Rb2AuInI6 (P4/mmm)

This crystal was derived from Cs2AuInI6 (P4/mmm; itself made from CsPbI3 by substitution) by replacing Cs by Rb.

How was it computed?
Structure relaxed by PBE in the program GPAW. Relaxed separately: the machine-learned potential PET-OMat-S.

Computing times, on virtual CPUs of a shared server
Method | k-points | One run
PBE (GPAW) | 5×5×3 | 3 min on 2 CPUs
r2SCAN (VASP) | 5×5×3 | not given
PET-OMat-S | n/a | under 1 s on 1 CPU
One run is the wall time to compute the 10-atom cell from scratch, at fixed geometry with those k-points, plus any analysis of its bands, orbitals and charges, which differs between methods.

A machine-learned potential finds that this structure, once disturbed, distorts and gains at least 96 meV per atom. The density of states is a broadened average over interpolated bands, and can be 20% or more from the value at the Fermi level itself. The formation energy's elemental references include the I2 molecule.

Where are the atoms?
The crystal is tetragonal (P4/mmm). Its primitive cell in extended XYZ format, in Å:
10
Lattice="5.9487 0 0 0 5.9487 0 0 0 12.0484" pbc="T T T"
In 0 0 0
I 0 2.974 0
I 2.974 0 0
I 0 0 2.934
I 0 2.974 6.024
I 2.974 0 6.024
I 0 0 9.114
Rb 2.974 2.974 3.305
Rb 2.974 2.974 8.744
Au 0 0 6.024

What does the calculation predict?
Property | Method and value
Formation energy (eV/atom) | PBE gives −0.895, PET-OMat-S gives −0.879
Volume per atom (Å³) | PBE gives 42.64, PET-OMat-S gives 42.48
Bulk modulus (GPa) | PET-OMat-S gives 19
Density of states at E_F (states/eV per atom) | PBE gives 0.11

It has no band gap in PBE.

What is known of its stability?
At 0 K, PET-OMat-S finds it unstable, with imaginary vibration in a supercell of 40 atoms (down to 108i cm⁻¹).